Crystal record: Mg6ZrSc7 (Amm2)

This crystal was modelled from Mg3Zr4 (I4/mmm) by replacing 87.5% of the Zr by Sc in an ordered pattern.

How was it computed?
We optimised the atoms and lattice with plane-wave r2SCAN in VASP, keeping the symmetry. For comparison we relaxed it with PBEsol (VASP) and the machine-learned potential PET-MAD-S 1.6.

Computing times, on virtual CPUs of a shared Intel Xeon server
Method | k-points | One run
r2SCAN (VASP) | 7×7×7 | 5.2 min on 16 CPUs
PBEsol (VASP) | 7×7×7 | 4.8 min on 8 CPUs
PET-MAD-S 1.6 | n/a | under 1 s on 1 CPU
One run is the wall time to compute the 14-atom cell from scratch, at fixed geometry with those k-points, plus any analysis of its bands, orbitals and charges, which differs between methods.

The density of states is a broadened average over interpolated bands, and can be 20% or more from the value at the Fermi level itself.

Where are the atoms?
data_Mg6ZrSc7
_symmetry_space_group_name_H-M 'Amm2'
_symmetry_Int_Tables_number 38
_cell_length_a 4.58
_cell_length_b 4.58
_cell_length_c 31.568
_cell_angle_alpha 90
_cell_angle_beta 90
_cell_angle_gamma 90
loop_
_atom_site_label
_atom_site_fract_x
_atom_site_fract_y
_atom_site_fract_z
Mg1 0 0 0.0018
Mg2 0.5 0 0.5018
Mg3 0 0 0.2829
Mg4 0.5 0 0.783
Mg5 0.5 0 0.2154
Mg6 0 0 0.7152
Sc1 0 0 0.1422
Sc2 0.5 0 0.6421
Sc3 0.5 0 0.3553
Sc4 0 0 0.8556
Sc5 0 0 0.4296
Sc6 0.5 0 0.9292
Sc7 0.5 0 0.0714
Zr1 0 0 0.5744

What does the calculation predict?
Property | Method and value
Formation energy (eV/atom) | r2SCAN gives −0.041, PBEsol gives −0.034, PET-MAD-S 1.6 gives −0.024
Volume per atom (Å³) | r2SCAN gives 23.65, PBEsol gives 22.94, PET-MAD-S 1.6 gives 23.83
Bulk modulus (GPa) | PET-MAD-S 1.6 gives 47
Density of states within 0.4 eV of E_F (states/eV per atom) | r2SCAN gives 1.04, PBEsol gives 1.11

It has no band gap in r2SCAN, and the states at the Fermi level are mainly Sc d.

What is known of its stability?
At 0 K, PET-MAD-S 1.6 finds no imaginary vibration in a supercell of 56 atoms. Its r2SCAN energy of mixing from Mg3Zr4 and Mg3Sc4 in the I4/mmm structure is −3 meV/atom.